Computed properties of Ca2Sc6O (Fm-3m)

Ca2Sc6O was built from Mg2Sc6O (Fm-3m) by replacing Mg by Ca.

How was it computed?
Structure relaxed by r2SCAN in our DFT code. Relaxed separately: the hybrid HSE06 (our DFT code), PBEsol (our DFT code) and the machine-learned potential MACE-MPA-0.

Computing times, on virtual CPUs of a shared AMD EPYC server
Method | k-points | One run
r2SCAN (our DFT code) | 6×6×6 | 23 s on 1 CPU
r2SCAN (VASP) | 6×6×6 | not given
PBEsol (our DFT code) | 6×6×6 | 14 s on 1 CPU
MS0 (VASP) | 6×6×6 | not given
r2SCAN (our DFT code, second run) | 6×6×6 | 29 s on 1 CPU
HSE06 (our DFT code) | 6×6×6 | 31 s on 6 CPUs
HSEsol (our DFT code) | 6×6×6 | 38 s on 6 CPUs
MACE-MPA-0 | n/a | under 1 s on 1 CPU
One run is the wall time to compute the 9-atom cell from scratch, at fixed geometry with those k-points, plus any analysis of its bands, orbitals and charges, which differs between methods.

HSE06 tends to make a metal's bands too wide and its moments too large, so a GGA is often nearer to measurement. The density of states is a broadened average over interpolated bands, and can be 20% or more from the value at the Fermi level itself.

Where are the atoms?
data_Ca2Sc6O
_symmetry_space_group_name_H-M 'Fm-3m'
_symmetry_Int_Tables_number 225
_cell_length_a 9.588
_cell_length_b 9.588
_cell_length_c 9.588
_cell_angle_alpha 90
_cell_angle_beta 90
_cell_angle_gamma 90
loop_
_atom_site_label
_atom_site_fract_x
_atom_site_fract_y
_atom_site_fract_z
O1 0 0 0
Ca1 0.25 0.25 0.25
Sc1 0 0 0.2364

What is known of its stability?
At 0 K, r2SCAN finds no imaginary vibration at the zone centre.

What does the calculation predict?
Property | Method and value
Formation energy (eV/atom) | r2SCAN gives −0.431, HSE06 gives −0.364, PBEsol gives −0.448, MACE-MPA-0 gives −0.448
Volume per atom (Å³) | r2SCAN gives 24.48, HSE06 gives 25.04, PBEsol gives 23.19, MACE-MPA-0 gives 24.00
Bulk modulus (GPa) | PBEsol gives 42, MACE-MPA-0 gives 47
Density of states at E_F (states/eV per atom) | r2SCAN gives 1.64, HSE06 gives 1.16, PBEsol gives 1.52
Shear modulus (GPa) | PBEsol gives 17, MACE-MPA-0 gives 13
Highest phonon at Γ (cm⁻¹) | r2SCAN gives 283, HSE06 gives 271, PBEsol gives 322, MACE-MPA-0 gives 298

It has no band gap in r2SCAN, and the states at the Fermi level are mainly Sc d. It has none in HSE06 or HSEsol either.